HfTa2C2Si (P3m1)

The starting structure is that of TaC (Fm-3m), with 1/3 of the C replaced by Si and 1/3 of the Ta replaced by Hf in one ordered arrangement.

We optimised the atoms and lattice with plane-wave PBE in GPAW, keeping the symmetry. For comparison we relaxed it with the machine-learned potential PET-OMat-S.

Computing times, on virtual CPUs of a shared server
Method | k-points | One run
PBE (GPAW) | 13×13×4 | 2.5 min on 2 CPUs
LAK (VASP) | 13×13×4 | not given
PET-OMat-S | n/a | under 1 s on 1 CPU
One run is the wall time to compute the 6-atom cell from scratch, at fixed geometry with those k-points, plus any analysis of its bands, orbitals and charges, which differs between methods.

A machine-learned potential finds that this structure, once disturbed, distorts and gains at least 14 meV per atom. The density of states is a broadened average over interpolated bands, and can be 20% or more from the value at the Fermi level itself. The formation energy's elemental references include diamond-cubic C. The k-mesh alone can make changes of about 3% in the density of states, so its trend here is hardly resolved.

Trigonal, P3m1 (No. 156), with a = 3.235 Å, c = 9.066 Å
C 1b (1/3, 2/3, 0.861), 1c (2/3, 1/3, 0.148)
Si 1a (0, 0, 0.490)
Hf 1c (2/3, 1/3, 0.727)
Ta 1a (0, 0, 0.004), 1b (1/3, 2/3, 0.270)

Method | Formation energy (eV/atom) | Volume per atom (Å³) | Bulk modulus (GPa) | Density of states at E_F (states/eV per atom)
PBE | −0.599 | 13.70 | n/a | 0.41
PET-OMat-S | −0.614 | 13.63 | 206 | n/a

It has no band gap in PBE, and the states at the Fermi level are mainly Ta d and Hf d.

At 0 K, PET-OMat-S finds it unstable, with imaginary vibration in a supercell of 24 atoms (down to 113i cm⁻¹).